Crystal record: YScLa2O6 (P-3m1)

This crystal was built from YLuAl2O6 (P-3m1; itself made from LuAlO3 by substitution) by replacing Lu by Sc, then replacing Al by La.

Method
We optimised the atoms and lattice with plane-wave PBE in Quantum ESPRESSO, keeping the symmetry. We then ran G0W0@PBEsol (VASP) on the result. For comparison we relaxed it with the machine-learned potential MACE-MPA-0.

Computing times, on virtual CPUs of a shared server
Method | k-points | One run
PBE (Quantum ESPRESSO) | 8×8×2 | 3.2 min on 4 CPUs
r2SCAN (GPAW) | 8×8×2 | not given
HSE06 (VASP) | 4×4×1 | not given
G0W0@PBEsol (VASP) | 4×4×1 | not given
MACE-MPA-0 | n/a | under 1 s on 1 CPU
One run is the wall time to compute the 10-atom cell from scratch, at fixed geometry with those k-points, plus any analysis of its bands, orbitals and charges, which differs between methods.

A machine-learned potential finds that this structure, once disturbed, distorts and gains at least 233 meV per atom. The G0W0@PBEsol gap is rough, as its k-mesh is coarse.

Structure
The crystal is trigonal (P-3m1). Its primitive cell in POSCAR format:
YScLa2O6
1.0
-1.9041 3.2981 0
-1.9041 -3.2981 0
0 0 13.1591
O La Y Sc
6 2 1 1
Direct
0.6667 0.3333 0.5761
0.6667 0.3333 0.9413
0 0 0.7934
0 0 0.2066
0.3333 0.6667 0.4239
0.3333 0.6667 0.0587
0.6667 0.3333 0.7672
0.3333 0.6667 0.2328
0 0 0.5
0 0 0

Properties
Property | Method and value
Band gap (eV) | PBE gives 1.92, G0W0@PBEsol gives 3.20
Formation energy (eV/atom) | PBE gives −3.126, MACE-MPA-0 gives −3.299
Volume per atom (Å³) | PBE gives 16.53, MACE-MPA-0 gives 16.76
Bulk modulus (GPa) | MACE-MPA-0 gives 108
Harmonic-mean electron mass (m_e) | PBE gives 0.524

In PBE the gap is indirect; the valence edge is mainly O p.

Stability
At 0 K, MACE-MPA-0 finds it unstable, with imaginary vibration at the zone centre (down to 210i cm⁻¹).